Crystal record: V4CrN5 (I4/m)

This crystal was modelled from Ti4CrN5 (I4/m; itself made from TiN by substitution) by replacing Ti by V.

Method
Structure relaxed by r2SCAN in the program VASP. Also run on that structure: LAK (VASP). Relaxed separately: PBEsol (VASP) and the machine-learned potential SevenNet-l3i5.

Computing times, on virtual CPUs of a shared Intel Xeon server
Method | k-points | One run
r2SCAN (VASP) | 9×9×9 | 6.1 min on 16 CPUs
PBEsol (VASP) | 9×9×9 | 2.3 min on 8 CPUs
LAK (VASP) | 9×9×9 | 10 min on 8 CPUs
SevenNet-l3i5 | n/a | 1.6 s on 1 CPU
One run is the wall time to compute the 10-atom cell from scratch, at fixed geometry with those k-points, plus any analysis of its bands, orbitals and charges, which differs between methods.

A machine-learned potential finds that this structure, once disturbed, distorts and gains at least 31 meV per atom. r2SCAN tends to overstate a metal's moments. The density of states is a broadened average over interpolated bands, and can be 20% or more from the value at the Fermi level itself. The spins were started parallel, and another order may lie lower.

Properties
Formation energy (eV/atom): r2SCAN gives −1.105, PBEsol gives −1.069, SevenNet-l3i5 gives −0.929
Spin moment per atom (μB): r2SCAN gives 0.28, PBEsol gives 0.06, LAK gives 0.36
Volume per atom (Å³): r2SCAN gives 8.76, PBEsol gives 8.45, SevenNet-l3i5 gives 8.81
Bulk modulus (GPa): SevenNet-l3i5 gives 281
Density of states at E_F (states/eV per atom): r2SCAN gives 0.65, PBEsol gives 0.75, LAK gives 0.59

It has no band gap in r2SCAN, and the states at the Fermi level are mainly V d.

Stability
At 0 K, SevenNet-l3i5 finds it unstable, with imaginary vibration at the zone centre (down to 89i cm⁻¹).

Structure
The crystal is tetragonal (I4/m). Its primitive cell in extended XYZ format, in Å:
10
Lattice="-3.2931 3.2931 2.0187 3.2931 -3.2931 2.0187 3.2931 3.2931 -2.0187" pbc="T T T"
N 0.689 4.669 0
N 2.604 -1.376 2.019
N 1.376 2.604 2.019
N 0 0 2.019
N 1.917 0.689 0
V 2.096 0.568 2.019
V 3.862 1.198 0
V -0.568 2.096 2.019
V 1.198 2.725 0
Cr 0 0 0